Crystal record: Cd3Zn3S4Se2 (P3m1)

The starting structure is that of ZnS (P6_3mc), with 1/2 of the Zn replaced by Cd and 1/3 of the S replaced by Se in one ordered arrangement.

PBE: plane-wave DFT (our DFT code), gave the structure
HSE06: hybrid DFT (VASP), at the PBE geometry
SevenNet-0: machine-learned potential, relaxed for itself

Computing times, on virtual CPUs of a shared Intel Xeon (Granite Rapids) server
Method | k-points | One run
PBE (our DFT code) | 7×7×1 | 96 s on 1 CPU
revTPSS (VASP) | 7×7×1 | not given
HSE06 (VASP) | 4×4×1 | not given
SevenNet-0 | n/a | under 1 s on 1 CPU
One run is the wall time to compute the 12-atom cell from scratch, at fixed geometry with those k-points, plus any analysis of its bands, orbitals and charges, which differs between methods.

The formation energy's elemental references include the S8 molecule.

data_Cd3Zn3S4Se2
_symmetry_space_group_name_H-M 'P3m1'
_symmetry_Int_Tables_number 156
_cell_length_a 4.081
_cell_length_b 4.081
_cell_length_c 20.14
_cell_angle_alpha 90
_cell_angle_beta 90
_cell_angle_gamma 120
loop_
_atom_site_label
_atom_site_fract_x
_atom_site_fract_y
_atom_site_fract_z
S1 0.6667 0.3333 0.4549
S2 0.3333 0.6667 0.629
S3 0.6667 0.3333 0.7799
S4 0.3333 0.6667 0.9531
Zn1 0.3333 0.6667 0.1739
Zn2 0.6667 0.3333 0.3381
Zn3 0.6667 0.3333 0.663
Se1 0.6667 0.3333 0.1329
Se2 0.3333 0.6667 0.2972
Cd1 0.6667 0.3333 0.0001
Cd2 0.3333 0.6667 0.5017
Cd3 0.3333 0.6667 0.8263

At 0 K, SevenNet-0 finds no imaginary vibration in a supercell of 48 atoms.

Property | Method and value
Band gap (eV) | PBE gives 1.07, HSE06 gives 2.14
Formation energy (eV/atom) | PBE gives −0.688, SevenNet-0 gives −0.683
Volume per atom (Å³) | PBE gives 24.20, SevenNet-0 gives 24.33
Bulk modulus (GPa) | SevenNet-0 gives 56
Harmonic-mean electron mass (m_e) | PBE gives 0.118
Harmonic-mean hole mass (m_e) | PBE gives 0.33

In PBE the gap is direct; the valence edge is mainly Se p and S p; the conduction edge is mainly Cd s, Zn s and S s.